Au2CuAgIn4Te8 (Amm2)

Au2CuAgIn4Te8 was derived from AuCuIn2Te4 (I-42m) by replacing 50% of the Cu by Ag in an ordered pattern.

The geometry is from r2SCAN (VASP, 500 eV cutoff) under symmetry constraints. Single-point runs followed with the hybrid HSE06 (VASP). Values from PBEsol (VASP) and the machine-learned potential PET-OMAD-S+D3(BJ) follow a separate relaxation.

Computing times, on virtual CPUs of a shared Intel Xeon server
Method | k-points | One run
r2SCAN (VASP) | 3×3×3 | not given
r2SCAN (GPAW) | 3×3×3 | 5.2 min on 8 CPUs
PBEsol (VASP) | 3×3×3 | not given
MS-PBEl (VASP) | 3×3×3 | not given
r2SCAN+D3(BJ) (VASP) | 3×3×3 | not given
r2SCAN0 (VASP) | 2×2×2 | not given
HSE06 (VASP) | 2×2×2 | not given
PET-OMAD-S+D3(BJ) | n/a | under 1 s on 1 CPU
One run is the wall time to compute the 16-atom cell from scratch, at fixed geometry with those k-points, plus any analysis of its bands, orbitals and charges, which differs between methods.

Spin-orbit coupling is left out of the properties listed below, though the crystal holds Te.

The crystal is orthorhombic (Amm2). Its primitive cell in POSCAR format:
Au2CuAgIn4Te8
1.0
-3.1962 3.1962 -6.4138
3.1962 -3.1962 -6.4138
-6.3812 -6.3812 0
Ag Cu In Te Au
1 1 4 8 2
Direct
0.9974 0.9974 0
0.5012 0.5012 0.5
0.4981 0.0018 0.7476
0.0018 0.4981 0.2524
0.0018 0.4981 0.7476
0.4981 0.0018 0.2524
0.6244 0.1357 0
0.15 0.6246 0.5
0.616 0.616 0.7369
0.1169 0.1169 0.2547
0.1357 0.6244 0
0.6246 0.15 0.5
0.1169 0.1169 0.7453
0.616 0.616 0.2631
0.5128 0.5128 0
0.9881 0.9881 0.5

In has 4 Te at 2.82 to 2.85 Å; Cu has 4 Te at 2.60 Å; Ag has 4 Te at 2.76 Å.

Method | Band gap (eV) | Formation energy (eV/atom) | Volume per atom (Å³)
r2SCAN | 0.00 | −0.327 | 32.70
HSE06 | 0.36 | n/a | n/a
PBEsol | 0.00 | −0.188 | 31.93
PET-OMAD-S+D3(BJ) | n/a | −0.069 | 30.86

It has no band gap in r2SCAN.

At 0 K, PET-OMAD-S+D3(BJ) finds a vibration that is very soft or unstable.